Monoclinic InGa5Sb3BiAs2 from first principles

This crystal was derived from InGa5P3As3 (Pmm2; itself made from GaAs by substitution) by replacing P by Sb, then replacing 33.3% of the As by Bi in an ordered pattern.

VASP relaxed the cell in r2SCAN, with PBE PAW potentials (Ga_d, As, In_d, Sb, Bi_d), a 450 eV cutoff, Gaussian smearing of 0.1 eV. A copy was also relaxed with PBEsol (VASP) and the machine-learned potential PET-MAD-S 1.6.

Computing times, on virtual CPUs of a shared Intel Xeon server
Method | k-points | One run
r2SCAN (VASP) | 7×2×5 | not given
r2SCAN (GPAW) | 7×2×5 | 6.5 min on 8 CPUs
PBEsol (VASP) | 7×2×5 | not given
TPSS (VASP) | 7×2×5 | not given
SCAN0 (VASP) | 4×1×3 | not given
HSE06 (VASP) | 4×1×3 | not given
PET-MAD-S 1.6 | n/a | under 1 s on 1 CPU
One run is the wall time to compute the 12-atom cell from scratch, at fixed geometry with those k-points, plus any analysis of its bands, orbitals and charges, which differs between methods.

The crystal is monoclinic (Pm). Its primitive cell in fractional coordinates:
a, b, c = 4.3, 12.994, 6.052 Å; α, β, γ = 90.09°, 90°, 90°
Sb 0 0.186 0.2538
Sb 0.5 0.0086 0.7223
Sb 0 0.8197 0.2582
Ga 0 0.6471 0.0247
Ga 0.5 0.4859 0.4797
Ga 0 0.3458 0.9791
Ga 0.5 0.1877 0.5086
Ga 0.5 0.8312 0.5078
Bi 0.5 0.655 0.7539
As 0 0.4898 0.251
As 0.5 0.3414 0.7509
In 0 0.0018 0.01

In has 4 Sb at 2.77 to 2.81 Å.

Formation energy (eV/atom): r2SCAN gives −0.229, PBEsol gives −0.110, PET-MAD-S 1.6 gives −0.230
Volume per atom (Å³): r2SCAN gives 28.18, PBEsol gives 27.89, PET-MAD-S 1.6 gives 28.19
Bulk modulus (GPa): PET-MAD-S 1.6 gives 49

It has no band gap in r2SCAN.

At 0 K, PET-MAD-S 1.6 finds no imaginary vibration in a supercell of 48 atoms. Its r2SCAN energy of mixing from InGa5Sb3As3 and InGa5Sb3Bi3 in the Pmm2 structure is +7 meV/atom.